Relaxed structures from a DFT study of interstitial Ru in HfO2 (P42/nmc)

They can include metastable forms and reference structures, such as a clean host or a free molecule. Learned potentials proposed many of the starting structures, and made any amorphous part.

A periodic cell (Hf20O40Ru, charge +2), relaxed in r2SCAN:
61
Lattice="3.5764 7.1528 -5.2019 3.5764 7.1528 5.2019 7.1528 -3.5764 -5.2019" pbc="T T T"
O 9.85 2.732 -8.093
O 8.035 4.456 -7.604
Hf 6.262 4.414 -6.508
Hf 9.845 4.462 -6.544
O 6.283 6.196 -5.555
O 6.236 2.641 -5.483
O 9.871 2.705 -5.49
O 9.778 6.271 -5.478
O 13.547 9.834 -5.5
O 8.031 0.947 -5.05
O 8.075 4.393 -5.057
O 4.491 4.377 -5.035
O 11.585 8.114 -5.001
O 4.679 8.04 -4.675
O 7.857 8.041 -4.665
Hf 7.983 -0.743 -3.981
Hf 8.047 2.672 -3.952
Hf 4.41 6.082 -4.002
Hf 8.106 6.089 -3.993
Hf 8.104 10.002 -4.007
Hf 11.62 6.374 -3.878
Hf 11.615 9.826 -3.878
Hf 4.485 2.67 -3.827
Ru 6.264 8.044 -3.289
O 6.25 5.993 -3.027
O 6.269 10.098 -3.024
O 6.278 -0.948 -2.867
O 2.649 2.602 -2.894
O 9.806 2.645 -2.881
O 6.295 2.723 -2.88
O 9.806 6.323 -2.869
O 9.814 9.781 -2.883
O 8.033 0.903 -2.417
O 4.423 4.42 -2.413
O 8.066 4.46 -2.425
O 11.63 8.06 -2.395
O 8.101 11.674 -2.413
O 4.524 0.979 -2.16
O 4.621 8.039 -2.085
O 7.894 8.064 -2.073
Hf 6.23 4.432 -1.374
Hf 6.292 11.647 -1.371
Hf 2.684 0.889 -1.314
Hf 6.34 0.892 -1.329
Hf 2.68 4.502 -1.313
Hf 9.755 4.456 -1.334
Hf 9.818 8.035 -1.338
Hf 6.259 8.044 -0.794
O 2.694 2.732 -0.346
O 6.143 2.672 -0.29
O 9.894 6.228 -0.272
O 6.331 6.138 -0.228
O 6.204 9.947 -0.221
O 8.09 4.384 0.194
O 4.471 4.557 0.165
O 8.04 8.004 0.464
O 4.481 8.079 0.46
Hf 8.046 6.124 1.311
Hf 4.458 6.257 1.366
O 6.291 6.361 2.299
O 4.42 7.995 3.034

A periodic cell (Hf20O40Ru, charge +4), relaxed in r2SCAN:
61
Lattice="3.5764 7.1528 -5.2019 3.5764 7.1528 5.2019 7.1528 -3.5764 -5.2019" pbc="T T T"
O 9.79 2.685 -7.999
O 8.025 4.503 -7.561
Hf 6.254 4.467 -6.47
Hf 9.826 4.472 -6.541
O 6.23 2.663 -5.453
O 9.872 2.698 -5.453
O 9.807 6.268 -5.448
O 6.28 6.367 -5.403
O 13.486 9.853 -5.424
O 8.051 0.933 -5.012
O 4.5 4.436 -4.977
O 8.057 4.424 -5.016
O 11.623 8.094 -4.98
O 8.007 8.053 -4.89
Hf 7.888 -0.757 -3.926
Hf 4.537 2.639 -3.906
Hf 8.05 2.679 -3.932
Hf 4.326 6.1 -3.881
Hf 8.211 6.114 -3.932
Hf 11.671 6.322 -3.908
Ru 6.263 8.044 -3.908
Hf 11.624 9.837 -3.881
Hf 8.189 9.994 -3.885
O 6.27 6.299 -2.93
O 6.252 9.781 -2.918
O 6.224 -0.927 -2.834
O 2.713 2.657 -2.847
O 6.307 2.685 -2.831
O 9.793 2.678 -2.831
O 9.874 6.286 -2.832
O 9.878 9.83 -2.8
O 8.065 0.82 -2.386
O 4.524 0.9 -2.381
O 4.48 4.504 -2.364
O 8.037 4.543 -2.387
O 4.584 8.026 -2.424
O 11.644 8.012 -2.358
O 7.939 8.054 -2.416
O 8.04 11.587 -2.363
Hf 2.684 0.893 -1.53
Hf 6.307 0.886 -1.336
Hf 6.254 4.426 -1.276
Hf 2.688 4.471 -1.269
Hf 9.79 4.477 -1.336
Hf 9.84 8.044 -1.34
Hf 6.269 11.677 -1.272
Hf 6.26 8.053 -1.083
O 2.677 2.573 -0.194
O 6.189 2.668 -0.224
O 6.267 6.211 -0.234
O 9.87 6.249 -0.245
O 6.253 9.889 -0.229
O 8.047 4.428 0.221
O 4.448 4.506 0.224
O 8.023 8.019 0.235
O 4.494 8.077 0.232
O 0.948 0.885 0.303
Hf 8.003 6.198 1.297
Hf 4.409 6.303 1.291
O 6.228 6.283 2.353
O 4.422 8.041 2.818

A periodic cell (Hf20O40Ru), relaxed in r2SCAN:
61
Lattice="3.5764 7.1528 -5.2019 3.5764 7.1528 5.2019 7.1528 -3.5764 -5.2019" pbc="T T T"
O 9.807 2.902 -8.235
O 8.078 4.71 -7.5
Hf 9.933 4.424 -6.594
Hf 6.354 4.392 -6.473
O 10.119 2.623 -5.722
O 13.223 9.8 -5.657
O 6.373 6.235 -5.616
O 9.804 6.156 -5.419
O 6.251 2.674 -5.313
O 4.481 4.543 -5.129
O 8.121 0.923 -4.974
O 8.158 4.231 -5.034
O 11.353 8.038 -4.822
O 8.216 7.997 -4.503
Hf 11.688 9.882 -4.084
Hf 8.077 -0.947 -4.027
Hf 4.415 2.849 -3.975
Hf 8.126 6.002 -4.044
Hf 4.447 6.291 -4.012
Hf 7.913 2.583 -3.774
Hf 11.558 6.274 -3.845
Hf 8.299 9.89 -3.773
Hf 4.568 -0.853 -3.715
Ru 6.409 7.937 -3.324
O 9.852 2.445 -3.11
O 6.265 5.871 -3.125
O 6.3 10.06 -3.072
O 2.69 2.514 -2.921
O 6.408 -0.905 -2.811
O 6.099 2.626 -2.79
O 10.105 9.908 -2.774
O 9.685 6.354 -2.741
O 4.348 4.454 -2.486
O 8.229 11.654 -2.459
O 8.04 4.3 -2.393
O 8.015 0.99 -2.273
O 11.716 7.931 -2.343
O 4.64 8.026 -2.337
O 4.49 0.642 -2.03
O 8.158 8.705 -1.871
Hf 2.542 0.804 -1.503
Hf 6.38 11.688 -1.526
Hf 6.157 4.427 -1.4
Hf 2.7 4.327 -1.263
Hf 9.971 8.12 -1.296
Hf 6.308 0.849 -1.186
Hf 9.725 4.64 -1.24
Hf 6.331 8.144 -0.899
O 6.093 6.189 -0.457
O 2.521 2.522 -0.39
O 6.264 2.717 -0.226
O 9.76 6.422 -0.176
O 6.144 10.064 -0.236
O 0.554 0.871 0.142
O 4.44 4.33 0.147
O 8.045 4.583 0.246
O 4.492 8.092 0.273
O 7.839 8.088 0.561
Hf 4.451 6.187 1.1
O 6.194 6.44 2.142
O 4.267 8.091 2.805

A periodic cell (Hf20O40Ru, charge -1, atomic moments summing to 1 μB), relaxed in r2SCAN:
61
Lattice="3.5764 7.1528 -5.2019 3.5764 7.1528 5.2019 7.1528 -3.5764 -5.2019" pbc="T T T"
O 9.812 2.971 -8.265
O 8.069 4.721 -7.513
Hf 9.942 4.43 -6.613
Hf 6.368 4.343 -6.459
O 10.139 2.628 -5.752
O 6.377 6.198 -5.664
O 13.219 9.834 -5.647
O 9.811 6.137 -5.409
O 6.238 2.644 -5.285
O 4.462 4.524 -5.154
O 8.163 4.188 -5.045
O 8.124 0.899 -4.926
O 11.337 8.055 -4.752
O 8.307 7.98 -4.52
Hf 11.673 9.932 -4.086
Hf 8.145 -1.006 -3.985
Hf 4.381 2.844 -3.976
Hf 8.129 5.966 -4.03
Hf 4.465 6.274 -4.032
Hf 11.559 6.266 -3.847
Hf 8.242 9.879 -3.762
Hf 4.594 -0.819 -3.705
Hf 7.892 2.561 -3.73
Ru 6.501 7.805 -3.382
O 6.23 5.641 -3.184
O 9.857 2.446 -3.132
O 6.275 10.255 -3.018
O 2.67 2.468 -2.911
O 6.437 -0.892 -2.802
O 6.051 2.644 -2.778
O 10.106 9.884 -2.757
O 9.685 6.355 -2.72
O 4.262 4.445 -2.494
O 8.277 11.697 -2.47
O 8.064 4.28 -2.381
O 4.657 8.072 -2.384
O 11.718 7.9 -2.289
O 7.985 1.095 -2.174
O 4.488 0.636 -2.026
O 8.147 8.741 -1.892
Hf 2.519 0.786 -1.501
Hf 6.4 11.711 -1.532
Hf 6.122 4.434 -1.423
Hf 9.957 8.11 -1.289
Hf 2.69 4.318 -1.213
Hf 9.721 4.653 -1.227
Hf 6.276 0.864 -1.119
Hf 6.323 8.16 -0.96
O 6.048 6.212 -0.521
O 2.603 2.504 -0.347
O 6.272 2.739 -0.212
O 9.76 6.417 -0.157
O 6.123 10.076 -0.228
O 0.617 0.869 0.092
O 4.448 4.34 0.144
O 8.018 4.625 0.241
O 4.486 8.101 0.241
O 7.834 8.091 0.526
Hf 4.46 6.2 1.085
O 6.205 6.513 2.084
O 4.247 8.081 2.785

A periodic cell (Hf20O40Ru, charge +1, atomic moments summing to 1 μB), relaxed in r2SCAN:
61
Lattice="3.5764 7.1528 -5.2019 3.5764 7.1528 5.2019 7.1528 -3.5764 -5.2019" pbc="T T T"
O 9.832 2.774 -8.149
O 8.075 4.572 -7.55
Hf 9.905 4.44 -6.582
Hf 6.307 4.45 -6.519
O 10.024 2.67 -5.597
O 6.323 6.249 -5.57
O 13.345 9.808 -5.564
O 9.801 6.192 -5.457
O 6.192 2.678 -5.426
O 4.471 4.495 -5.082
O 8.075 0.98 -5.035
O 8.092 4.314 -5.038
O 11.473 8.053 -4.934
O 8.076 8.027 -4.624
Hf 8.016 -0.796 -4.033
Hf 8.125 6.05 -4.029
Hf 4.411 6.194 -3.998
Hf 11.675 9.846 -4.002
Hf 4.461 2.791 -3.944
Hf 11.596 6.305 -3.859
Hf 8.218 9.922 -3.867
Hf 7.982 2.647 -3.848
Ru 6.337 8.023 -3.346
O 6.274 5.954 -3.07
O 6.267 10.101 -3.083
O 9.836 2.531 -2.993
O 6.349 -0.957 -2.856
O 2.695 2.558 -2.925
O 6.198 2.665 -2.844
O 9.755 6.354 -2.821
O 9.979 9.865 -2.838
O 8.005 0.924 -2.373
O 4.414 4.439 -2.447
O 8.083 4.377 -2.384
O 11.692 8.003 -2.396
O 8.141 11.622 -2.428
O 4.635 7.994 -2.239
O 4.505 0.714 -2.109
O 8.04 8.411 -2
Hf 6.312 11.663 -1.459
Hf 2.612 0.862 -1.428
Hf 6.223 4.437 -1.381
Hf 9.924 8.109 -1.352
Hf 6.314 0.861 -1.253
Hf 2.706 4.429 -1.306
Hf 9.794 4.565 -1.237
Hf 6.297 8.091 -0.868
O 2.548 2.63 -0.395
O 6.234 2.696 -0.262
O 6.209 6.162 -0.321
O 6.185 9.999 -0.251
O 9.806 6.377 -0.241
O 4.45 4.41 0.155
O 8.086 4.502 0.244
O 0.713 0.885 0.284
O 4.504 8.078 0.35
O 7.878 8.056 0.537
Hf 4.442 6.202 1.204
Hf 8.084 6.236 1.421
O 6.213 6.319 2.256
O 4.353 8.075 2.881

A periodic cell (Hf20O40Ru, charge +3, atomic moments summing to 0.9 μB), relaxed in r2SCAN:
61
Lattice="3.5764 7.1528 -5.2019 3.5764 7.1528 5.2019 7.1528 -3.5764 -5.2019" pbc="T T T"
O 9.839 2.739 -8.088
O 8.032 4.465 -7.616
Hf 9.844 4.458 -6.56
Hf 6.257 4.444 -6.526
O 6.286 6.208 -5.555
O 6.21 2.663 -5.491
O 9.891 2.699 -5.492
O 9.777 6.278 -5.488
O 13.541 9.855 -5.495
O 8.011 0.969 -5.074
O 8.089 4.39 -5.077
O 4.469 4.393 -5.042
O 11.602 8.119 -5.027
O 4.691 8.041 -4.704
O 7.836 8.05 -4.702
Hf 7.942 -0.716 -4.016
Hf 8.048 2.68 -3.964
Hf 4.373 6.073 -3.994
Hf 8.155 6.076 -4.019
Hf 8.144 10.02 -3.997
Hf 4.509 2.669 -3.859
Hf 11.645 6.374 -3.884
Hf 11.623 9.833 -3.897
Ru 6.262 8.046 -3.387
O 6.263 6.083 -3.032
O 6.258 10.009 -3.028
O 6.282 -0.963 -2.877
O 2.68 2.608 -2.902
O 6.302 2.704 -2.874
O 9.795 2.66 -2.874
O 9.815 6.328 -2.878
O 9.832 9.775 -2.886
O 8.052 4.486 -2.451
O 8.048 0.878 -2.449
O 4.448 4.449 -2.429
O 11.641 8.052 -2.411
O 8.075 11.645 -2.43
O 4.529 0.922 -2.207
O 4.646 8.016 -2.136
O 7.875 8.076 -2.132
Hf 2.685 0.894 -1.358
Hf 6.345 0.888 -1.358
Hf 6.24 4.429 -1.356
Hf 9.753 4.475 -1.359
Hf 9.828 8.055 -1.356
Hf 6.283 11.666 -1.355
Hf 2.688 4.493 -1.325
Hf 6.26 8.048 -0.806
O 2.671 2.731 -0.349
O 6.136 2.663 -0.292
O 9.899 6.236 -0.285
O 6.32 6.149 -0.232
O 6.205 9.945 -0.229
O 8.07 4.396 0.174
O 4.48 4.548 0.16
O 8.037 8.007 0.421
O 4.484 8.087 0.42
Hf 8.029 6.143 1.315
Hf 4.435 6.271 1.342
O 6.263 6.333 2.298
O 4.417 8.019 2.995

A periodic cell (Hf20O40Ru, charge +6, atomic moments summing to 1.8 μB), relaxed in r2SCAN:
61
Lattice="3.5764 7.1528 -5.2019 3.5764 7.1528 5.2019 7.1528 -3.5764 -5.2019" pbc="T T T"
O 9.8 2.601 -7.913
O 8.076 4.492 -7.553
Hf 6.27 4.445 -6.493
Hf 9.875 4.505 -6.535
O 5.87 6.474 -5.525
O 6.248 2.645 -5.38
O 9.827 2.74 -5.408
O 9.782 6.305 -5.373
O 13.475 9.801 -5.349
O 8.09 0.999 -5.034
O 4.459 4.32 -4.992
O 7.928 4.556 -4.995
O 11.65 8.079 -5.021
O 7.701 8.033 -4.814
Ru 5.915 8.013 -4.149
Hf 8.059 2.788 -3.968
Hf 11.693 6.274 -3.984
Hf 7.821 -0.637 -3.947
Hf 4.628 2.559 -3.874
Hf 4.277 5.912 -3.852
Hf 8.285 6.18 -3.806
Hf 11.665 9.778 -3.842
Hf 8.25 9.916 -3.772
O 6.289 6.464 -3.063
O 6.266 9.577 -3.104
O 2.743 2.616 -2.956
O 6.222 -0.918 -2.783
O 9.749 2.701 -2.778
O 9.956 6.196 -2.774
O 6.391 2.644 -2.742
O 9.941 9.893 -2.709
O 8.133 0.731 -2.42
O 4.524 4.456 -2.366
O 7.992 4.619 -2.368
O 4.598 7.995 -2.398
O 11.655 7.984 -2.409
O 8.012 11.527 -2.384
O 4.598 0.918 -2.343
O 8.143 8.043 -2.305
Hf 2.704 0.858 -1.757
Hf 6.402 0.847 -1.354
Hf 9.805 4.453 -1.361
Hf 2.663 4.494 -1.258
Hf 9.914 8.044 -1.32
Hf 6.249 4.287 -1.195
Hf 6.282 11.667 -1.249
Hf 6.344 7.973 -1.136
O 2.245 2.389 -0.367
O 6.177 9.831 -0.391
O 6.19 6.116 -0.303
O 9.817 6.274 -0.194
O 6.121 2.537 -0.11
O 8.019 4.343 0.2
O 4.292 4.358 0.226
O 4.487 8.035 0.183
O 7.929 7.965 0.32
O 0.579 0.862 0.465
Hf 8.038 6.103 1.271
Hf 4.367 6.258 1.255
O 6.245 6.21 2.289
O 4.409 7.948 2.738

A periodic cell (Hf20O40Ru, charge +5, atomic moments summing to 2.8 μB), relaxed in r2SCAN:
61
Lattice="3.5764 7.1528 -5.2019 3.5764 7.1528 5.2019 7.1528 -3.5764 -5.2019" pbc="T T T"
O 9.716 2.59 -7.843
O 8.015 4.503 -7.534
Hf 9.778 4.486 -6.452
Hf 6.261 4.418 -6.438
O 6.296 6.527 -5.847
O 9.778 2.699 -5.353
O 6.267 2.595 -5.345
O 9.82 6.25 -5.324
O 13.44 9.839 -5.259
O 11.603 8.124 -4.98
O 8.138 0.814 -4.936
O 4.588 4.497 -4.939
O 7.918 4.487 -4.917
O 8.149 8.03 -4.737
Ru 6.24 8.008 -4.64
Hf 11.605 6.34 -4.023
Hf 8.034 2.647 -3.944
Hf 4.655 2.651 -3.913
Hf 7.797 -0.831 -3.75
Hf 11.606 9.828 -3.807
Hf 4.222 6.106 -3.724
Hf 8.281 6.14 -3.744
Hf 8.254 9.924 -3.723
O 6.242 6.592 -3.27
O 6.244 9.423 -3.263
O 6.129 -0.906 -2.706
O 9.674 2.62 -2.725
O 6.38 2.678 -2.718
O 9.96 6.187 -2.712
O 9.92 9.861 -2.639
O 4.618 0.985 -2.385
O 11.629 7.95 -2.354
O 8.068 0.675 -2.321
O 4.485 4.486 -2.339
O 7.987 4.643 -2.302
O 7.997 11.528 -2.329
Hf 2.66 0.862 -2.162
O 4.362 8.006 -2.24
O 8.126 8 -2.233
Hf 6.305 0.872 -1.256
Hf 9.762 4.452 -1.254
Hf 6.239 8.018 -1.274
Hf 9.887 7.973 -1.271
Hf 6.233 4.321 -1.211
Hf 2.648 4.457 -1.239
Hf 6.25 11.734 -1.215
O 2.598 2.339 -0.647
O 6.163 6.16 -0.498
O 6.164 9.883 -0.504
O 6.179 2.641 -0.059
O 9.809 6.232 -0.114
O 8.007 4.384 0.238
O 4.266 4.36 0.272
O 4.524 8.031 0.331
O 7.875 8.015 0.329
O 0.753 0.852 0.467
Hf 8.062 6.157 1.23
Hf 4.265 6.229 1.267
O 6.197 6.208 2.054
O 6.29 9.814 2.054
O 4.292 7.837 2.844

A periodic cell (Hf20O40Ru, charge -2), relaxed in r2SCAN:
61
Lattice="3.5764 7.1528 -5.2019 3.5764 7.1528 5.2019 7.1528 -3.5764 -5.2019" pbc="T T T"
O 10.252 4.467 -9.46
O 9.521 2.46 -7.944
O 8.016 4.488 -7.81
Hf 6.317 4.318 -6.552
Hf 9.699 4.334 -6.639
Hf 9.939 7.89 -6.259
O 7.068 6.108 -5.992
O 10.137 2.673 -5.558
O 6.048 2.58 -5.524
O 13.203 9.787 -5.5
O 9.934 5.95 -5.328
O 4.608 4.701 -5.191
O 8.093 4.091 -5.123
O 8.394 0.839 -4.705
O 8.506 7.977 -4.722
O 11.36 8.017 -4.632
Ru 6.235 7.749 -4.403
Hf 8.131 5.927 -4.109
Hf 11.542 10.033 -4.124
Hf 8.074 -1.176 -3.894
Hf 4.462 2.753 -3.944
Hf 4.171 6.251 -3.861
Hf 4.714 -0.833 -3.812
Hf 7.943 9.752 -3.828
Hf 8.162 2.536 -3.712
Hf 11.522 6.277 -3.64
O 6.221 5.941 -3.353
O 6.266 2.955 -3.076
O 10.051 2.667 -2.92
O 9.903 9.739 -2.878
O 2.705 2.656 -2.822
O 9.64 6.291 -2.738
O 6.15 10.102 -2.694
O 6.374 -0.766 -2.608
O 8.226 11.603 -2.551
O 4.347 4.485 -2.486
O 8.122 4.401 -2.443
O 4.682 1.056 -2.348
O 7.843 8.227 -2.241
O 8.067 1.25 -2.056
O 4.421 8.007 -2.131
O 11.544 7.682 -2.007
Hf 2.751 0.78 -1.671
Hf 6.217 4.447 -1.523
Hf 9.656 8.051 -1.406
Hf 6.474 11.725 -1.447
Hf 2.647 4.363 -1.231
Hf 9.711 4.607 -1.138
Hf 6.151 8.266 -1.079
O 5.907 6.273 -0.687
O 6.419 2.736 -0.415
O 2.739 2.419 -0.197
O 6.356 10.104 -0.164
O 9.844 6.477 -0.135
O 4.465 4.267 0.106
O 7.832 4.739 0.065
O 7.83 8.016 0.321
O 4.802 8.117 0.588
Hf 4.578 6.111 1.019
O 6.312 6.421 2.046
O 4.356 8.286 3.229

A periodic cell (Hf20O40Ru, charge +6, net moment 2 μB), relaxed in HSE06:
61
Lattice="3.5764 7.1528 -5.2019 3.5764 7.1528 5.2019 7.1528 -3.5764 -5.2019" pbc="T T T"
O 9.805 2.604 -7.894
O 8.081 4.484 -7.576
Hf 6.268 4.444 -6.497
Hf 9.88 4.502 -6.537
O 5.857 6.494 -5.498
O 6.252 2.642 -5.364
O 9.827 2.741 -5.389
O 9.788 6.306 -5.359
O 13.476 9.808 -5.332
O 8.094 1.001 -5.057
O 4.469 4.322 -5.016
O 7.923 4.562 -5.016
O 11.651 8.08 -5.038
O 7.67 8.035 -4.817
Ru 5.906 8.014 -4.135
Hf 7.821 -0.627 -3.953
Hf 8.058 2.794 -3.971
Hf 11.695 6.276 -3.98
Hf 4.625 2.56 -3.875
Hf 4.277 5.906 -3.856
Hf 8.284 6.189 -3.81
Hf 11.664 9.778 -3.839
Hf 8.247 9.907 -3.77
O 6.287 6.482 -3.074
O 6.259 9.561 -3.11
O 2.744 2.627 -2.929
O 6.231 -0.924 -2.765
O 9.749 2.705 -2.762
O 9.95 6.201 -2.757
O 6.388 2.642 -2.728
O 9.937 9.891 -2.692
O 8.139 0.746 -2.437
O 4.601 0.909 -2.358
O 4.53 4.449 -2.382
O 7.982 4.616 -2.389
O 4.612 7.989 -2.43
O 11.649 7.987 -2.432
O 8.003 11.531 -2.403
O 8.139 8.045 -2.323
Hf 2.708 0.857 -1.747
Hf 6.412 0.846 -1.361
Hf 9.791 4.453 -1.37
Hf 2.664 4.491 -1.264
Hf 9.909 8.04 -1.323
Hf 6.247 4.276 -1.19
Hf 6.281 11.678 -1.243
Hf 6.34 7.974 -1.123
O 6.181 9.835 -0.371
O 2.237 2.373 -0.339
O 6.189 6.111 -0.284
O 9.816 6.269 -0.18
O 6.127 2.53 -0.094
O 8.022 4.343 0.181
O 4.29 4.35 0.207
O 4.489 8.034 0.166
O 7.934 7.965 0.306
O 0.607 0.863 0.472
Hf 8.04 6.103 1.274
Hf 4.37 6.254 1.258
O 6.248 6.201 2.314
O 4.411 7.952 2.728

A periodic cell (Hf20O40Ru, charge +5, net moment 3 μB), relaxed in HSE06:
61
Lattice="3.5764 7.1528 -5.2019 3.5764 7.1528 5.2019 7.1528 -3.5764 -5.2019" pbc="T T T"
O 9.72 2.591 -7.822
O 8.018 4.496 -7.556
Hf 9.773 4.486 -6.45
Hf 6.262 4.425 -6.44
O 6.295 6.549 -5.829
O 6.271 2.594 -5.333
O 9.774 2.697 -5.339
O 9.819 6.253 -5.31
O 13.436 9.84 -5.237
O 8.141 0.809 -4.951
O 4.59 4.507 -4.953
O 11.601 8.127 -4.999
O 7.913 4.49 -4.929
O 8.126 8.032 -4.753
Ru 6.24 8.008 -4.639
Hf 11.607 6.343 -4.027
Hf 8.033 2.643 -3.938
Hf 4.652 2.657 -3.913
Hf 11.607 9.827 -3.8
Hf 7.793 -0.837 -3.744
Hf 4.224 6.112 -3.717
Hf 8.282 6.144 -3.738
Hf 8.251 9.921 -3.716
O 6.242 6.614 -3.278
O 6.243 9.403 -3.273
O 2.711 2.676 -3.128
O 6.127 -0.905 -2.687
O 9.677 2.627 -2.71
O 6.377 2.675 -2.703
O 9.961 6.19 -2.694
O 9.916 9.86 -2.619
O 4.618 0.987 -2.409
O 4.491 4.483 -2.351
O 11.624 7.958 -2.38
O 8.073 0.683 -2.333
O 7.983 4.637 -2.311
O 4.356 8.01 -2.257
O 7.991 11.533 -2.341
Hf 2.659 0.863 -2.155
O 8.131 7.996 -2.248
Hf 6.302 0.875 -1.262
Hf 9.764 4.447 -1.26
Hf 6.239 8.018 -1.274
Hf 9.891 7.971 -1.271
Hf 6.234 4.309 -1.204
Hf 2.646 4.448 -1.242
Hf 6.252 11.745 -1.209
O 2.603 2.318 -0.629
O 6.163 6.155 -0.483
O 6.167 9.887 -0.492
O 9.809 6.228 -0.101
O 6.185 2.638 -0.037
O 8.011 4.38 0.222
O 4.267 4.353 0.256
O 4.524 8.03 0.312
O 7.871 8.015 0.316
O 0.777 0.85 0.449
Hf 8.06 6.153 1.228
Hf 4.269 6.222 1.267
O 6.201 6.195 2.076
O 4.292 7.84 2.817

A periodic cell (Hf20O40Ru, charge +4), relaxed in HSE06:
61
Lattice="3.5764 7.1528 -5.2019 3.5764 7.1528 5.2019 7.1528 -3.5764 -5.2019" pbc="T T T"
O 9.793 2.683 -7.98
O 8.027 4.501 -7.582
Hf 6.256 4.474 -6.468
Hf 9.834 4.47 -6.547
O 6.233 2.665 -5.433
O 9.869 2.697 -5.433
O 9.809 6.267 -5.428
O 6.282 6.374 -5.368
O 13.482 9.85 -5.406
O 8.049 0.932 -5.031
O 4.501 4.438 -5
O 8.057 4.426 -5.034
O 11.619 8.093 -5
O 7.983 8.055 -4.898
Hf 7.887 -0.758 -3.924
Hf 4.537 2.642 -3.909
Hf 8.049 2.679 -3.93
Hf 4.328 6.099 -3.882
Hf 8.211 6.117 -3.929
Hf 11.668 6.323 -3.904
Ru 6.264 8.044 -3.907
Hf 11.625 9.837 -3.881
Hf 8.188 9.995 -3.885
O 6.269 6.324 -2.92
O 6.252 9.758 -2.911
O 6.227 -0.927 -2.812
O 2.713 2.657 -2.827
O 6.305 2.688 -2.811
O 9.793 2.675 -2.812
O 9.872 6.288 -2.811
O 9.877 9.832 -2.781
O 4.591 8.025 -2.456
O 8.063 0.824 -2.405
O 4.523 0.899 -2.398
O 4.48 4.5 -2.383
O 8.038 4.539 -2.407
O 11.643 8.014 -2.378
O 7.932 8.057 -2.449
O 8.04 11.59 -2.383
Hf 2.683 0.892 -1.526
Hf 6.306 0.888 -1.333
Hf 6.257 4.426 -1.28
Hf 2.686 4.465 -1.267
Hf 9.791 4.474 -1.334
Hf 9.834 8.046 -1.345
Hf 6.266 11.674 -1.277
Hf 6.261 8.052 -1.088
O 2.675 2.566 -0.16
O 6.193 2.67 -0.205
O 6.267 6.212 -0.216
O 9.867 6.249 -0.226
O 6.254 9.887 -0.212
O 8.051 4.428 0.201
O 4.446 4.504 0.201
O 8.024 8.02 0.216
O 4.494 8.076 0.214
O 0.973 0.885 0.297
Hf 8.007 6.197 1.299
Hf 4.409 6.3 1.291
O 6.23 6.284 2.372
O 4.423 8.041 2.801

A periodic cell (Hf20O40Ru, charge +3, net moment 1 μB), relaxed in HSE06:
61
Lattice="3.5764 7.1528 -5.2019 3.5764 7.1528 5.2019 7.1528 -3.5764 -5.2019" pbc="T T T"
O 9.842 2.74 -8.073
O 8.034 4.459 -7.631
Hf 9.856 4.455 -6.565
Hf 6.255 4.443 -6.528
O 6.209 2.664 -5.47
O 9.891 2.698 -5.47
O 6.285 6.202 -5.538
O 9.782 6.278 -5.472
O 13.535 9.853 -5.482
O 8.01 0.968 -5.095
O 4.468 4.392 -5.062
O 8.091 4.391 -5.098
O 11.604 8.117 -5.044
O 4.703 8.042 -4.705
O 7.824 8.05 -4.703
Hf 7.944 -0.715 -4.017
Hf 8.048 2.68 -3.965
Hf 4.377 6.071 -3.998
Hf 8.153 6.076 -4.021
Hf 8.141 10.023 -4
Hf 4.51 2.673 -3.853
Hf 11.642 6.376 -3.879
Hf 11.624 9.834 -3.898
Ru 6.263 8.046 -3.398
O 6.265 6.107 -3.02
O 6.257 9.986 -3.018
O 6.285 -0.964 -2.859
O 2.679 2.611 -2.883
O 6.304 2.709 -2.854
O 9.793 2.655 -2.854
O 9.811 6.33 -2.86
O 9.83 9.776 -2.871
O 8.045 0.879 -2.469
O 8.054 4.484 -2.472
O 4.45 4.451 -2.446
O 11.639 8.057 -2.428
O 8.072 11.643 -2.447
O 4.53 0.924 -2.222
O 4.664 8.016 -2.158
O 7.857 8.077 -2.155
Hf 2.684 0.894 -1.351
Hf 6.349 0.889 -1.361
Hf 6.244 4.437 -1.359
Hf 9.748 4.474 -1.362
Hf 9.817 8.058 -1.362
Hf 6.279 11.656 -1.358
Hf 2.689 4.494 -1.327
Hf 6.261 8.048 -0.81
O 2.671 2.736 -0.333
O 6.142 2.663 -0.279
O 9.893 6.236 -0.269
O 6.319 6.154 -0.207
O 6.205 9.94 -0.204
O 4.48 4.55 0.139
O 8.068 4.398 0.157
O 8.036 8.009 0.407
O 4.485 8.085 0.407
Hf 8.033 6.141 1.32
Hf 4.434 6.268 1.349
O 6.266 6.331 2.317
O 4.415 8.018 2.98

A periodic cell (Hf20O40Ru, charge +2), relaxed in HSE06:
61
Lattice="3.5764 7.1528 -5.2019 3.5764 7.1528 5.2019 7.1528 -3.5764 -5.2019" pbc="T T T"
O 9.852 2.734 -8.077
O 8.036 4.451 -7.618
Hf 9.855 4.46 -6.55
Hf 6.261 4.413 -6.508
O 6.234 2.641 -5.461
O 9.873 2.705 -5.468
O 6.279 6.19 -5.542
O 9.785 6.268 -5.459
O 13.539 9.832 -5.486
O 8.029 0.946 -5.067
O 4.488 4.376 -5.053
O 8.076 4.394 -5.075
O 11.589 8.111 -5.016
O 4.683 8.041 -4.681
O 7.851 8.041 -4.672
Hf 7.985 -0.743 -3.983
Hf 8.048 2.672 -3.952
Hf 4.413 6.082 -4.005
Hf 8.105 6.089 -3.996
Hf 8.103 10.003 -4.009
Hf 11.619 6.373 -3.872
Hf 11.617 9.827 -3.88
Hf 4.487 2.672 -3.822
Ru 6.264 8.045 -3.309
O 6.252 6.015 -3.015
O 6.268 10.075 -3.013
O 2.65 2.603 -2.875
O 9.804 2.641 -2.86
O 6.297 2.725 -2.859
O 9.803 6.322 -2.851
O 9.815 9.78 -2.867
O 6.281 -0.948 -2.848
O 8.027 0.901 -2.434
O 4.424 4.424 -2.429
O 8.072 4.459 -2.442
O 11.63 8.063 -2.409
O 8.1 11.669 -2.429
O 4.525 0.976 -2.178
O 4.637 8.04 -2.109
O 7.879 8.063 -2.099
Hf 6.235 4.442 -1.378
Hf 6.289 11.639 -1.375
Hf 2.683 0.889 -1.307
Hf 6.34 0.891 -1.328
Hf 2.681 4.504 -1.312
Hf 9.755 4.457 -1.332
Hf 9.81 8.039 -1.343
Hf 6.259 8.045 -0.801
O 2.693 2.739 -0.333
O 6.149 2.674 -0.275
O 9.886 6.231 -0.255
O 6.33 6.144 -0.205
O 6.203 9.942 -0.197
O 4.472 4.557 0.146
O 8.086 4.389 0.18
O 8.037 8.007 0.448
O 4.484 8.077 0.444
Hf 8.049 6.127 1.317
Hf 4.457 6.256 1.371
O 6.292 6.359 2.317
O 4.419 7.996 3.016
